Relaxed structures: Ni3Ag2Cu3In4

In Ni3Ag2Cu3In4, every In atom was replaced by Al or Pd. Each began in the structure of Ni3Ag2Cu3In4, and the atoms and the lattice relaxed within its symmetry.

Ni3Ag2Cu3Al4 (P3m1), held on the lattice of Ni3Ag2Cu3In4, relaxed in PBEsol (VASP):
{"group": "P3m1", "cell": {"a": 4.366, "c": 10.957}, "sites": [["Ag", "1a", 0, 0, 0.2657], ["Ag", "1c", "2/3", "1/3", 0.1432], ["Al", "1b", "1/3", "2/3", 0.0688], ["Al", "1b", "1/3", "2/3", 0.6208], ["Al", "1c", "2/3", "1/3", 0.4175], ["Al", "1c", "2/3", "1/3", 0.8722], ["Cu", "1a", 0, 0, 0.9752], ["Cu", "1b", "1/3", "2/3", 0.3846], ["Cu", "1c", "2/3", "1/3", 0.6458], ["Ni", "1a", 0, 0, 0.5126], ["Ni", "1a", 0, 0, 0.7437], ["Ni", "1b", "1/3", "2/3", 0.8499]]}
